Relaxed structures: TiFeAs

In TiFeAs, a fraction x of the Ti atoms was replaced by Ta. Every composition used one cell of 9 atoms with 3 of these sites, and the atoms and the lattice relaxed.

TaTi2Fe3As3 (Amm2), relaxed in r2SCAN (VASP):
{"group": "Amm2", "cell": {"a": 3.723, "b": 10.6, "c": 6.143}, "sites": [["As", "2a", 0, 0, 0.9941], ["As", "4e", 0.5, 0.17, 0.5029], ["Fe", "2b", 0.5, 0, 0.7559], ["Fe", "4e", 0.5, 0.1204, 0.1247], ["Ta", "2a", 0, 0, 0.4162], ["Ti", "4d", 0, 0.2106, 0.7893]]}

TaTi2Fe3As3 (Amm2), relaxed in HSE06 (our DFT code):
{"group": "Amm2", "cell": {"a": 3.685, "b": 10.54, "c": 6.12}, "sites": [["As", "2a", 0, 0, 0.9955], ["As", "4e", 0.5, 0.1699, 0.5023], ["Fe", "2b", 0.5, 0, 0.7556], ["Fe", "4e", 0.5, 0.1219, 0.1255], ["Ta", "2a", 0, 0, 0.4159], ["Ti", "4d", 0, 0.2101, 0.7887]]}

Ta2TiFe3As3 (Amm2), spin-polarized, relaxed in r2SCAN (VASP) (doubtful):
{"group": "Amm2", "cell": {"a": 3.481, "b": 11.355, "c": 6.466}, "sites": [["As", "2a", 0, 0, 0.9914], ["As", "4e", 0.5, 0.1623, 0.5053], ["Fe", "2b", 0.5, 0, 0.2512], ["Fe", "4e", 0.5, 0.1302, 0.8764], ["Ta", "4d", 0, 0.2004, 0.2015], ["Ti", "2a", 0, 0, 0.5908]]}
